Relaxed structures: YScAgZn

In YScAgZn, one Zn atom in 8 was replaced by Mg or Hg. All runs used one cell of 32 atoms, in which the atoms and the lattice relaxed.

YScAgZn (F-43m), relaxed in PBEsol (VASP):
{"group": "F-43m", "cell": {"a": 6.913}, "sites": [["Ag", "4d", 0.25, 0.25, 0.75], ["Sc", "4b", 0, 0, 0.5], ["Y", "4a", 0, 0, 0], ["Zn", "4c", 0.25, 0.25, 0.25]]}

Mg substituting for Zn in YScAgZn (F-43m), 1 in 8, relaxed in r2SCAN (VASP):
{"group": "F-43m", "cell": {"a": 14.034}, "sites": [["Ag", "4c", 0.25, 0.25, 0.25], ["Ag", "4d", 0.25, 0.25, 0.75], ["Ag", "24f", 0, 0, 0.2429], ["Mg", "4a", 0, 0, 0], ["Sc", "16e", 0.1236, 0.1236, 0.3764], ["Sc", "16e", 0.1287, 0.1287, 0.8713], ["Y", "16e", 0.1231, 0.1231, 0.6231], ["Y", "16e", 0.1289, 0.1289, 0.1289], ["Zn", "4b", 0, 0, 0.5], ["Zn", "24g", 0.0013, 0.25, 0.75]]}

Mg substituting for Zn in YScAgZn (F-43m), 1 in 8, relaxed in PBEsol (VASP):
{"group": "F-43m", "cell": {"a": 13.88}, "sites": [["Ag", "4c", 0.25, 0.25, 0.25], ["Ag", "4d", 0.25, 0.25, 0.75], ["Ag", "24f", 0, 0, 0.2436], ["Mg", "4a", 0, 0, 0], ["Sc", "16e", 0.1237, 0.1237, 0.3763], ["Sc", "16e", 0.1287, 0.1287, 0.8713], ["Y", "16e", 0.1233, 0.1233, 0.6233], ["Y", "16e", 0.1288, 0.1288, 0.1288], ["Zn", "4b", 0, 0, 0.5], ["Zn", "24g", 0.001, 0.25, 0.75]]}

Hg substituting for Zn in YScAgZn (F-43m), 1 in 8, relaxed in r2SCAN (VASP):
{"group": "F-43m", "cell": {"a": 14.016}, "sites": [["Ag", "4c", 0.25, 0.25, 0.25], ["Ag", "4d", 0.25, 0.25, 0.75], ["Ag", "24f", 0, 0, 0.2508], ["Hg", "4a", 0, 0, 0], ["Sc", "16e", 0.1246, 0.1246, 0.3754], ["Sc", "16e", 0.1266, 0.1266, 0.8734], ["Y", "16e", 0.1247, 0.1247, 0.6247], ["Y", "16e", 0.127, 0.127, 0.127], ["Zn", "4b", 0, 0, 0.5], ["Zn", "24g", 0.0006, 0.25, 0.75]]}

Hg substituting for Zn in YScAgZn (F-43m), 1 in 8, relaxed in PBEsol (VASP):
{"group": "F-43m", "cell": {"a": 13.865}, "sites": [["Ag", "4c", 0.25, 0.25, 0.25], ["Ag", "4d", 0.25, 0.25, 0.75], ["Ag", "24f", 0, 0, 0.2505], ["Hg", "4a", 0, 0, 0], ["Sc", "16e", 0.1245, 0.1245, 0.3755], ["Sc", "16e", 0.1268, 0.1268, 0.8732], ["Y", "16e", 0.1247, 0.1247, 0.6247], ["Y", "16e", 0.1271, 0.1271, 0.1271], ["Zn", "4b", 0, 0, 0.5], ["Zn", "24g", 0.0005, 0.25, 0.75]]}
